Relaxed structures: TiAu

In TiAu, one Au atom in 16 was replaced by Cu, Zn or Pt. All runs used one cell of 32 atoms, in which the atoms and the lattice relaxed.

Cu substituting for Au in TiAu (P4/nmm), 1 in 16, relaxed in r2SCAN:
{"group": "I4mm", "cell": {"a": 9.371, "c": 12.153}, "sites": [["Au", "2a", 0, 0, 0.6948], ["Au", "4b", 0, 0.5, 0.1941], ["Au", "8c", 0.249, 0.249, 0.1949], ["Au", "8d", 0, 0.2434, 0.0579], ["Au", "8d", 0, 0.2497, 0.5553], ["Cu", "2a", 0, 0, 0.1916], ["Ti", "2a", 0, 0, 0.4405], ["Ti", "2a", 0, 0, 0.9409], ["Ti", "4b", 0, 0.5, 0.4433], ["Ti", "8c", 0.2497, 0.2497, 0.9432], ["Ti", "8d", 0, 0.2469, 0.306], ["Ti", "8d", 0, 0.2504, 0.8071]]}

Cu substituting for Au in TiAu (P4/nmm), 1 in 16, relaxed in PBEsol:
{"group": "I4mm", "cell": {"a": 9.315, "c": 12.007}, "sites": [["Au", "2a", 0, 0, 0.6947], ["Au", "4b", 0, 0.5, 0.1938], ["Au", "8c", 0.2493, 0.2493, 0.1946], ["Au", "8d", 0, 0.2436, 0.0581], ["Au", "8d", 0, 0.2496, 0.5555], ["Cu", "2a", 0, 0, 0.1914], ["Ti", "2a", 0, 0, 0.4404], ["Ti", "2a", 0, 0, 0.9408], ["Ti", "4b", 0, 0.5, 0.4431], ["Ti", "8c", 0.2498, 0.2498, 0.9429], ["Ti", "8d", 0, 0.2467, 0.3061], ["Ti", "8d", 0, 0.2505, 0.8075]]}

Cu substituting for Au in TiAu (P4/nmm), 1 in 16, relaxed in HSE06:
{"group": "I4mm", "cell": {"a": 9.273, "c": 12.328}, "sites": [["Au", "2a", 0, 0, 0.6944], ["Au", "4b", 0, 0.5, 0.1938], ["Au", "8c", 0.249, 0.249, 0.1945], ["Au", "8d", 0, 0.2443, 0.0579], ["Au", "8d", 0, 0.2499, 0.5558], ["Cu", "2a", 0, 0, 0.1903], ["Ti", "2a", 0, 0, 0.4406], ["Ti", "2a", 0, 0, 0.9399], ["Ti", "4b", 0, 0.5, 0.4421], ["Ti", "8c", 0.2498, 0.2498, 0.9421], ["Ti", "8d", 0, 0.2474, 0.3074], ["Ti", "8d", 0, 0.2504, 0.8081]]}

Zn substituting for Au in TiAu (P4/nmm), 1 in 16, relaxed in r2SCAN:
{"group": "I4mm", "cell": {"a": 9.377, "c": 12.183}, "sites": [["Au", "2a", 0, 0, 0.695], ["Au", "4b", 0, 0.5, 0.1929], ["Au", "8c", 0.249, 0.249, 0.1952], ["Au", "8d", 0, 0.2433, 0.0578], ["Au", "8d", 0, 0.2485, 0.5553], ["Ti", "2a", 0, 0, 0.4385], ["Ti", "2a", 0, 0, 0.9387], ["Ti", "4b", 0, 0.5, 0.4444], ["Ti", "8c", 0.2496, 0.2496, 0.9434], ["Ti", "8d", 0, 0.2508, 0.8071], ["Ti", "8d", 0, 0.2516, 0.3075], ["Zn", "2a", 0, 0, 0.1884]]}

Zn substituting for Au in TiAu (P4/nmm), 1 in 16, relaxed in PBEsol:
{"group": "I4mm", "cell": {"a": 9.323, "c": 12.033}, "sites": [["Au", "2a", 0, 0, 0.6947], ["Au", "4b", 0, 0.5, 0.1926], ["Au", "8c", 0.2493, 0.2493, 0.1948], ["Au", "8d", 0, 0.2435, 0.0581], ["Au", "8d", 0, 0.2485, 0.5556], ["Ti", "2a", 0, 0, 0.4386], ["Ti", "2a", 0, 0, 0.9384], ["Ti", "4b", 0, 0.5, 0.4441], ["Ti", "8c", 0.2496, 0.2496, 0.9431], ["Ti", "8d", 0, 0.2508, 0.8073], ["Ti", "8d", 0, 0.2513, 0.3076], ["Zn", "2a", 0, 0, 0.1887]]}

Zn substituting for Au in TiAu (P4/nmm), 1 in 16, relaxed in HSE06:
{"group": "I4mm", "cell": {"a": 9.273, "c": 12.374}, "sites": [["Au", "2a", 0, 0, 0.6949], ["Au", "4b", 0, 0.5, 0.1927], ["Au", "8c", 0.249, 0.249, 0.1948], ["Au", "8d", 0, 0.2443, 0.0578], ["Au", "8d", 0, 0.2488, 0.5558], ["Ti", "2a", 0, 0, 0.4384], ["Ti", "2a", 0, 0, 0.9377], ["Ti", "4b", 0, 0.5, 0.4432], ["Ti", "8c", 0.2497, 0.2497, 0.9421], ["Ti", "8d", 0, 0.2509, 0.8083], ["Ti", "8d", 0, 0.2519, 0.3089], ["Zn", "2a", 0, 0, 0.1865]]}

Pt substituting for Au in TiAu (P4/nmm), 1 in 16, relaxed in r2SCAN:
{"group": "I4mm", "cell": {"a": 9.404, "c": 12.141}, "sites": [["Au", "2a", 0, 0, 0.6942], ["Au", "4b", 0, 0.5, 0.1958], ["Au", "8c", 0.2494, 0.2494, 0.6945], ["Au", "8d", 0, 0.2493, 0.0558], ["Au", "8d", 0, 0.2509, 0.5548], ["Pt", "2a", 0, 0, 0.2014], ["Ti", "2a", 0, 0, 0.4437], ["Ti", "2a", 0, 0, 0.945], ["Ti", "4b", 0, 0.5, 0.442], ["Ti", "8c", 0.2496, 0.2496, 0.9428], ["Ti", "8d", 0, 0.245, 0.3052], ["Ti", "8d", 0, 0.2496, 0.8069]]}

Pt substituting for Au in TiAu (P4/nmm), 1 in 16, relaxed in PBEsol:
{"group": "I4mm", "cell": {"a": 9.347, "c": 11.994}, "sites": [["Au", "2a", 0, 0, 0.694], ["Au", "4b", 0, 0.5, 0.1954], ["Au", "8c", 0.2495, 0.2495, 0.6942], ["Au", "8d", 0, 0.2494, 0.056], ["Au", "8d", 0, 0.2508, 0.5551], ["Pt", "2a", 0, 0, 0.2007], ["Ti", "2a", 0, 0, 0.4432], ["Ti", "2a", 0, 0, 0.9448], ["Ti", "4b", 0, 0.5, 0.4418], ["Ti", "8c", 0.2497, 0.2497, 0.9426], ["Ti", "8d", 0, 0.2455, 0.3056], ["Ti", "8d", 0, 0.2495, 0.8072]]}

Pt substituting for Au in TiAu (P4/nmm), 1 in 16, relaxed in HSE06:
{"group": "I4mm", "cell": {"a": 9.304, "c": 12.312}, "sites": [["Au", "2a", 0, 0, 0.6936], ["Au", "4b", 0, 0.5, 0.1953], ["Au", "8c", 0.2495, 0.2495, 0.694], ["Au", "8d", 0, 0.2492, 0.0563], ["Au", "8d", 0, 0.251, 0.5553], ["Pt", "2a", 0, 0, 0.2017], ["Ti", "2a", 0, 0, 0.4426], ["Ti", "2a", 0, 0, 0.9436], ["Ti", "4b", 0, 0.5, 0.4409], ["Ti", "8c", 0.2496, 0.2496, 0.9418], ["Ti", "8d", 0, 0.2448, 0.3063], ["Ti", "8d", 0, 0.2495, 0.8079]]}
